Relaxed structures: ScInYGaN4

A uniaxial stress strained ScInYGaN4 along [100]. Positive strain is tensile. Indices refer to the conventional cell of the ordered crystal (P2/m). The atoms and the rest of the lattice relaxed, so that the only stress is the imposed one.

ScInYGaN4 (P2/m), -1.6% uniaxial strain along [100], relaxed in PBEsol (VASP):
{"group": "P2/m", "cell": {"a": 5.554, "b": 3.221, "c": 5.666, "beta": 109.42}, "sites": [["Ga", "1g", 0.5, 0, 0.5], ["In", "1a", 0, 0, 0], ["N", "2m", 0.2547, 0, 0.7688], ["N", "2n", 0.2871, 0.5, 0.2741], ["Sc", "1e", 0.5, 0.5, 0], ["Y", "1f", 0, 0.5, 0.5]]}

ScInYGaN4 (P2/m), -0.8% uniaxial strain along [100], relaxed in PBEsol (VASP):
{"group": "P2/m", "cell": {"a": 5.599, "b": 3.213, "c": 5.666, "beta": 109.63}, "sites": [["Ga", "1g", 0.5, 0, 0.5], ["In", "1a", 0, 0, 0], ["N", "2m", 0.2538, 0, 0.7698], ["N", "2n", 0.2875, 0.5, 0.2749], ["Sc", "1e", 0.5, 0.5, 0], ["Y", "1f", 0, 0.5, 0.5]]}

ScInYGaN4 (P2/m), +0.8% uniaxial strain along [100], relaxed in PBEsol (VASP):
{"group": "P2/m", "cell": {"a": 5.668, "b": 3.201, "c": 5.69, "beta": 110.11}, "sites": [["Ga", "1g", 0.5, 0, 0.5], ["In", "1a", 0, 0, 0], ["N", "2m", 0.2285, 0, 0.7476], ["N", "2n", 0.2761, 0.5, 0.2879], ["Sc", "1f", 0, 0.5, 0.5], ["Y", "1e", 0.5, 0.5, 0]]}

ScInYGaN4 (P2/m), +1.6% uniaxial strain along [100], relaxed in PBEsol (VASP):
{"group": "P2/m", "cell": {"a": 5.67, "b": 3.195, "c": 5.735, "beta": 110.38}, "sites": [["Ga", "1g", 0.5, 0, 0.5], ["In", "1a", 0, 0, 0], ["N", "2m", 0.2276, 0, 0.7483], ["N", "2n", 0.2767, 0.5, 0.2881], ["Sc", "1f", 0, 0.5, 0.5], ["Y", "1e", 0.5, 0.5, 0]]}

ScInYGaN4 (P2/m), +1.6% uniaxial strain along [100], other dimensions held, relaxed in PBEsol (VASP):
{"group": "P2/m", "cell": {"a": 5.676, "b": 3.208, "c": 5.735, "beta": 110.18}, "sites": [["Ga", "1g", 0.5, 0, 0.5], ["In", "1a", 0, 0, 0], ["N", "2m", 0.2276, 0, 0.7486], ["N", "2n", 0.277, 0.5, 0.2886], ["Sc", "1f", 0, 0.5, 0.5], ["Y", "1e", 0.5, 0.5, 0]]}
